Relaxed structures: MgCdSe2

The amount of P in MgCdSe2 was varied, by putting it in place of one Se atom (next to 1 Cd and 3 Mg) in cells of 36, 16 and 8 atoms. In each cell the atoms and the lattice relaxed.

P substituting for Se (next to 1 Cd and 3 Mg) in MgCdSe2 (P3m1), 5.56% P, spin-polarized, relaxed in PBE (VASP):
{"group": "R3m", "cell": {"a": 12.918, "c": 21.085}, "sites": [["Cd", "3a", 0, 0, 0.2225], ["Cd", "3a", 0, 0, 0.5554], ["Cd", "3a", 0, 0, 0.9017], ["Cd", "18c", 0.0019, 0.3341, 0.5565], ["Mg", "9b", 0.2164, 0.1082, 0.0536], ["Mg", "9b", 0.2214, 0.1107, 0.7206], ["Mg", "9b", 0.222, 0.4439, 0.0531], ["P", "3a", 0, 0, 0.0198], ["Se", "3a", 0, 0, 0.3499], ["Se", "3a", 0, 0, 0.6824], ["Se", "9b", 0.2182, 0.1091, 0.844], ["Se", "9b", 0.2216, 0.4432, 0.8445], ["Se", "9b", 0.222, 0.4439, 0.1769], ["Se", "18c", 0.0004, 0.3341, 0.3502]]}

P substituting for Se (next to 1 Cd and 3 Mg) in MgCdSe2 (P3m1), 12.5% P, spin-polarized, relaxed in PBE (VASP):
16
Lattice="-4.3202 0.0124 -6.9978 4.3202 0.0124 -6.9978 -4.3202 -7.4315 0.0133" pbc="T T T"
Se -2.163 -1.235 -11.315
P -4.32 -4.982 -11.238
Mg -2.182 -6.159 -10.541
Mg 0 -2.47 -10.549
Se -4.32 -2.448 -7.95
Se -6.518 -6.143 -7.917
Se -2.122 -6.143 -7.917
Se 0 -2.478 -7.935
Cd -4.32 -4.944 -6.993
Cd -2.151 -1.208 -6.997
Cd 2.151 -1.208 -6.997
Cd 0 -4.912 -6.76
Se -4.32 -4.963 -4.319
Se -2.157 -1.247 -4.318
Mg 0 -2.53 -3.565
Mg -2.138 -6.171 -3.543

P substituting for Se (next to 1 Cd and 3 Mg) in MgCdSe2 (P3m1), 25% P, spin-polarized, relaxed in PBE (VASP):
8
Lattice="4.2341 0 0 -2.1171 3.6669 0 0 0 14.3313" pbc="T T T"
Cd 0 2.445 0.15
P 0 2.445 2.661
Mg 2.117 1.222 3.578
Se 2.117 1.222 6.183
Cd 0 2.445 7.219
Se 0 2.445 9.886
Mg 2.117 1.222 10.738
Se 2.117 1.222 13.327
